Computed properties of Cs2RbTlCl4 (I4/mmm)

Cs2RbTlCl4 was derived from Rb3TlCl4 (I4/mmm) by replacing 66.7% of the Rb by Cs in an ordered pattern.

The geometry is from r2SCAN (our DFT code, 500 eV cutoff) under symmetry constraints. Single-point runs followed with the hybrid HSE06 (our DFT code) and the hybrid DSH+SOC (our DFT code). Values from PBEsol (our DFT code) follow a separate relaxation.

Computing times, on virtual CPUs of a shared AMD EPYC server
Method | k-points | One run
r2SCAN (our DFT code) | 5×5×5 | 62 s on 1 CPU
PBEsol (our DFT code) | 5×5×5 | 38 s on 1 CPU
r2SCAN+D3(BJ)-ATM (our DFT code) | 5×5×5 | 45 s on 1 CPU
TASK (VASP) | 5×5×5 | not given
HSE06 (our DFT code) | 3×3×3 | 82 s on 1 CPU
DSH+SOC (our DFT code) | 3×3×3 | 5.5 min on 4 CPUs
One run is the wall time to compute the 8-atom cell from scratch, at fixed geometry with those k-points, plus any analysis of its bands, orbitals and charges, which differs between methods. One run of DSH+SOC (our DFT code) leaves out the run for its permittivity.

DSH is the doubly screened hybrid on PBE, with full exact exchange at short range, a share 1/ε∞ at long range, and a range that follows from the valence electrons' density. By the cell's electronic permittivity in r2SCAN, 1/ε∞ is 37.9%.

Property | Method and value
Band gap (eV) | r2SCAN gives 4.40, HSE06 gives 4.94, PBEsol gives 3.85, DSH+SOC gives 6.06
Formation energy (eV/atom) | r2SCAN gives −1.956, PBEsol gives −1.739
Volume per atom (Å³) | r2SCAN gives 39.03, PBEsol gives 37.32
Bulk modulus (GPa) | PBEsol gives 17
Harmonic-mean electron mass (m_e) | r2SCAN gives 0.753, PBEsol gives 0.689
Harmonic-mean hole mass (m_e) | r2SCAN gives 0.88, PBEsol gives 0.78
Long-wavelength refractive index | r2SCAN gives 1.63, PBEsol gives 1.70
Shear modulus (GPa) | PBEsol gives 7
Debye temperature from elasticity (K) | PBEsol gives 136

In r2SCAN the gap is nearly direct; the valence edge is mainly Cl p and Tl s; the conduction edge is mainly Tl p.

At 0 K, r2SCAN finds it unstable, with imaginary vibration at the zone centre (down to 51i cm⁻¹).

Tetragonal, I4/mmm (No. 139), with a = 6.785 Å, c = 13.565 Å
Cl 4c (0, 1/2, 0), 4e (0, 0, 0.2569)
Rb 2a (0, 0, 0)
Cs 4d (0, 1/2, 1/4)
Tl 2b (0, 0, 1/2)

Cs has 6 Cl at 3.39 Å; Rb has 6 Cl at 3.39 to 3.49 Å; Tl has 6 Cl at 3.30 to 3.39 Å.